Computed properties of Nb3TiCN3 (P4mm)

This crystal was built from Hf3TiCN3 (P4mm; itself made from HfN by substitution) by replacing Hf by Nb.

Our DFT code relaxed the cell in r2SCAN, with our DFT code's soft PAW datasets, plane waves to 500 eV, Gaussian smearing of 0.1 eV. That geometry also served for the hybrid HSE06 (our DFT code). A copy was also relaxed with PBEsol (our DFT code).

Computing times, on virtual CPUs of a shared Intel Xeon server
Method | k-points | One run
r2SCAN (our DFT code) | 11×11×4 | 70 s on 1 CPU
r2SCAN (GPAW) | 11×11×4 | not given
PBEsol (our DFT code) | 11×11×4 | 40 s on 1 CPU
r2SCAN+SOC (our DFT code) | 11×11×4 | 3.4 min on 1 CPU
HSE06 (our DFT code) | 9×9×3 | 1.8 min on 2 CPUs
One run is the wall time to compute the 8-atom cell from scratch, at fixed geometry with those k-points, plus any analysis of its bands, orbitals and charges, which differs between methods.

A machine-learned potential finds that this structure, once disturbed, distorts and gains at least 17 meV per atom. The formation energy's elemental references include diamond-cubic C. HSE06 tends to make a metal's bands too wide and its moments too large, so a GGA is often nearer to measurement. The density of states is a broadened average over interpolated bands, and can be 20% or more from the value at the Fermi level itself.

The crystal is tetragonal (P4mm). Its primitive cell in extended XYZ format, in Å:
8
Lattice="3.1047 0 0 0 3.1047 0 0 0 8.7909" pbc="T T T"
C 0 0 2.157
N 0 0 6.656
N 1.552 1.552 4.397
N 1.552 1.552 8.779
Ti 0 0 0.023
Nb 1.552 1.552 6.626
Nb 0 0 4.366
Nb 1.552 1.552 2.159

Formation energy (eV/atom): r2SCAN gives −1.203, PBEsol gives −1.209
Volume per atom (Å³): r2SCAN gives 10.59, PBEsol gives 10.37
Bulk modulus (GPa): PBEsol gives 320
Density of states at E_F (states/eV per atom): r2SCAN gives 0.44, HSE06 gives 0.35, PBEsol gives 0.44
Shear modulus (GPa): PBEsol gives 178
Debye temperature from elasticity (K): PBEsol gives 735

It has no band gap in r2SCAN, and the states at the Fermi level are mainly Nb d and Ti d. It has none in HSE06 either.

At 0 K, PBEsol finds no imaginary vibration at the zone centre, though the machine-learned potential PET-OMAD-S finds it unstable, with imaginary vibration in a supercell of 32 atoms (down to 134i cm⁻¹).